Crystal record: Ta2CrAg (P4/mmm)

Ta2CrAg was built from Zr2MoAg (P4/mmm) by replacing Mo by Cr, then replacing Zr by Ta.

r2SCAN: meta-GGA DFT (VASP), gave the structure
HSE06: hybrid DFT (VASP), at the r2SCAN geometry
PBEsol: plane-wave DFT (VASP), relaxed for itself

Computing times, on virtual CPUs of a shared Intel Xeon server
Method | k-points | One run
r2SCAN (VASP) | 11×11×5 | not given
r2SCAN (GPAW) | 11×11×5 | 2 min on 4 CPUs
PBEsol (VASP) | 11×11×5 | not given
revTPSS (VASP) | 11×11×5 | not given
HSE06 (VASP) | 12×12×6 | not given
HSE12s (VASP) | 12×12×6 | not given
RPA@r2SCAN (VASP) | n/a | not given
PBEsol+DMFT (w2dynamics) | 18×18×8 | not given
One run is the wall time to compute the 4-atom cell from scratch, at fixed geometry with those k-points, plus any analysis of its bands, orbitals and charges, which differs between methods. HSE06 (VASP) takes its exact exchange from every second k-point along each axis. The RPA's time for a cell covers about twenty starts of its program, on the primitive cell and several k-meshes, which count as one run. DMFT's k-points and times are for primitive cells, which can have fewer atoms, and one run covers its bands and all the iterations of its loop.

The properties listed below are for a state with no moment on Cr. HSE06 tends to make a metal's bands too wide and its moments too large, so a GGA is often nearer to measurement. The density of states is a broadened average over interpolated bands, and can be 20% or more from the value at the Fermi level itself.

Formation energy (eV/atom): r2SCAN gives 0.283, PBEsol gives 0.203
Volume per atom (Å³): r2SCAN gives 16.27, PBEsol gives 15.93
Bulk modulus (GPa): r2SCAN gives 187, PBEsol gives 191
Density of states at E_F (states/eV per atom): r2SCAN gives 0.81, HSE06 gives 0.57, PBEsol gives 0.89
Shear modulus (GPa): r2SCAN gives 44
Debye temperature from elasticity (K): r2SCAN gives 240

It has no band gap in r2SCAN, and the states at the Fermi level are mainly Ta d and Cr d. It has none in HSE06 or HSE12s either. The machine-learned potential MACE-MPA-0 disagrees on the bulk modulus, giving 123 GPa. Dynamical mean-field theory (PBEsol+DMFT in w2dynamics; U = 4.5 eV and J = 0.7 eV on Cr d) describes the paramagnet at 600 K. Such results depend on U and J. The paramagnet is a Fermi liquid. It has a mass enhancement of 1.1 and no large unscreened d moment.

At 0 K, PBEsol finds no imaginary vibration at the zone centre. In r2SCAN it is unstable against its elements. The RPA's numerical error is about 5 meV per atom in a crystal with a clear gap and 15 in one without, or at times three times that, so it doesn't resolve smaller differences. Its formation energies count from magnetic elements whose own energies can be 0.1 to 0.2 eV per atom off. In RPA@r2SCAN (VASP), at the r2SCAN geometry, this crystal's formation energy from the elements is 0.255 eV/atom.

{"space_group": "P4/mmm (No. 123)", "abc_angstrom": [3.095, 3.095, 6.795], "angles": [90, 90, 90], "sites": [["Ta", "2g", 0, 0, 0.2147], ["Cr", "1c", 0.5, 0.5, 0], ["Ag", "1d", 0.5, 0.5, 0.5]]}